Relaxed structures: Mn2NiPt9

Biaxial strain was applied to Mn2NiPt9 in the (0001) plane. Positive strain is tensile. Indices refer to the conventional cell of the ordered crystal (P-3m1). On the cubic axes of the simpler crystal in which Ni and Mn aren't told apart, (0001) is of the type {111}. The atoms and the rest of the lattice relaxed, so that the only stress is the imposed one.

Mn2NiPt9 (P-3m1), +0.8% biaxial strain in the (0001) plane, spin-polarized, relaxed in PBEsol:
{"group": "P-3m1", "cell": {"a": 5.496, "c": 6.644}, "sites": [["Mn", "2d", "1/3", "2/3", 0.6623], ["Ni", "1a", 0, 0, 0], ["Pt", "3e", 0, 0.5, 0], ["Pt", "6i", 0.166, 0.3321, 0.3323]]}

Mn2NiPt9 (P-3m1), +0.8% biaxial strain in the (0001) plane, spin-polarized, relaxed in r2SCAN:
{"group": "P-3m1", "cell": {"a": 5.542, "c": 6.719}, "sites": [["Mn", "2d", "1/3", "2/3", 0.337], ["Ni", "1a", 0, 0, 0], ["Pt", "3e", 0, 0.5, 0], ["Pt", "6i", 0.1661, 0.3321, 0.668]]}

Mn2NiPt9 (P-3m1), +0.8% biaxial strain in the (0001) plane, spin-polarized, relaxed in HSE06 (doubtful):
{"group": "P-3m1", "cell": {"a": 5.552, "c": 6.741}, "sites": [["Mn", "2d", "1/3", "2/3", 0.3371], ["Ni", "1a", 0, 0, 0], ["Pt", "3e", 0, 0.5, 0], ["Pt", "6i", 0.1659, 0.3318, 0.6681]]}

Mn2NiPt9 (P-3m1), +1.6% biaxial strain in the (0001) plane, spin-polarized, relaxed in PBEsol:
{"group": "P-3m1", "cell": {"a": 5.54, "c": 6.602}, "sites": [["Mn", "2d", "1/3", "2/3", 0.6621], ["Ni", "1a", 0, 0, 0], ["Pt", "3e", 0, 0.5, 0], ["Pt", "6i", 0.1659, 0.3319, 0.3322]]}

Mn2NiPt9 (P-3m1), +1.6% biaxial strain in the (0001) plane, spin-polarized, relaxed in r2SCAN:
{"group": "P-3m1", "cell": {"a": 5.586, "c": 6.673}, "sites": [["Mn", "2d", "1/3", "2/3", 0.3373], ["Ni", "1a", 0, 0, 0], ["Pt", "3e", 0, 0.5, 0], ["Pt", "6i", 0.1659, 0.3319, 0.6682]]}

Mn2NiPt9 (P-3m1), +1.6% biaxial strain in the (0001) plane, spin-polarized, relaxed in HSE06 (doubtful):
{"group": "P-3m1", "cell": {"a": 5.597, "c": 6.699}, "sites": [["Mn", "2d", "1/3", "2/3", 0.6626], ["Ni", "1a", 0, 0, 0], ["Pt", "3e", 0, 0.5, 0], ["Pt", "6i", 0.1657, 0.3314, 0.3316]]}

Mn2NiPt9 (P-3m1), +2.4% biaxial strain in the (0001) plane, spin-polarized, relaxed in PBEsol:
{"group": "P-3m1", "cell": {"a": 5.584, "c": 6.561}, "sites": [["Mn", "2d", "1/3", "2/3", 0.3381], ["Ni", "1a", 0, 0, 0], ["Pt", "3e", 0, 0.5, 0], ["Pt", "6i", 0.1658, 0.3316, 0.6679]]}

Mn2NiPt9 (P-3m1), +2.4% biaxial strain in the (0001) plane, spin-polarized, relaxed in r2SCAN:
{"group": "P-3m1", "cell": {"a": 5.63, "c": 6.628}, "sites": [["Mn", "2d", "1/3", "2/3", 0.6625], ["Ni", "1a", 0, 0, 0], ["Pt", "3e", 0, 0.5, 0], ["Pt", "6i", 0.1658, 0.3316, 0.3316]]}

Mn2NiPt9 (P-3m1), +2.4% biaxial strain in the (0001) plane, spin-polarized, relaxed in HSE06 (doubtful):
{"group": "P-3m1", "cell": {"a": 5.641, "c": 6.657}, "sites": [["Mn", "2d", "1/3", "2/3", 0.6622], ["Ni", "1a", 0, 0, 0], ["Pt", "3e", 0, 0.5, 0], ["Pt", "6i", 0.1655, 0.331, 0.3313]]}

Mn2NiPt9 (P-3m1), +2.4% biaxial strain in the (0001) plane, other dimensions held, spin-polarized, relaxed in PBEsol:
{"group": "P-3m1", "cell": {"a": 5.584, "c": 6.686}, "sites": [["Mn", "2d", "1/3", "2/3", 0.3383], ["Ni", "1a", 0, 0, 0], ["Pt", "3e", 0, 0.5, 0], ["Pt", "6i", 0.1658, 0.3317, 0.6679]]}

Mn2NiPt9 (P-3m1), +2.4% biaxial strain in the (0001) plane, other dimensions held, spin-polarized, relaxed in r2SCAN:
{"group": "P-3m1", "cell": {"a": 5.63, "c": 6.764}, "sites": [["Mn", "2d", "1/3", "2/3", 0.6624], ["Ni", "1a", 0, 0, 0], ["Pt", "3e", 0, 0.5, 0], ["Pt", "6i", 0.1659, 0.3318, 0.3317]]}

Mn2NiPt9 (P-3m1), +2.4% biaxial strain in the (0001) plane, other dimensions held, spin-polarized, relaxed in HSE06 (doubtful):
{"group": "P-3m1", "cell": {"a": 5.641, "c": 6.785}, "sites": [["Mn", "2d", "1/3", "2/3", 0.6621], ["Ni", "1a", 0, 0, 0], ["Pt", "3e", 0, 0.5, 0], ["Pt", "6i", 0.1656, 0.3312, 0.3314]]}
